Tetragonal BaSrMg2Bi4 from first principles

The starting structure is a calculated one from the Open Quantum Materials Database.

Structure relaxed by PBEsol in a DFT program. Relaxed separately: the machine-learned potential MACE-MPA-0 and r2SCAN.

Computing times, on virtual CPUs of a shared AMD EPYC server
Method | k-points | One run
PBEsol | 5×5×5 | 35 s on 1 CPU
r2SCAN | 5×5×5 | 34 s on 1 CPU
MACE-MPA-0 | n/a | under 1 s on 1 CPU
One run is the wall time to compute the 8-atom cell from scratch, at fixed geometry with those k-points, plus any analysis of its bands, orbitals and charges, which differs between methods.

Tetragonal, I4mm (No. 107), with a = 4.630 Å, c = 23.834 Å
Mg 4b (0, 1/2, 0.1394)
Sr 2a (0, 0, 0.7737)
Ba 2a (0, 0, 0.9994)
Bi 2a (0, 0, 0.5617), 2a (0, 0, 0.2183), 4b (0, 1/2, 0.3829)

Method | Formation energy (eV/atom) | Volume per atom (Å³) | Highest TO phonon at Γ (cm⁻¹)
PBEsol | −0.647 | 31.94 | 251
MACE-MPA-0 | −0.623 | 34.13 | 237
r2SCAN | −0.759 | 33.46 | 257

It has no band gap in PBEsol.

At 0 K, PBEsol finds it unstable, with imaginary vibration at the zone centre (down to 61i cm⁻¹).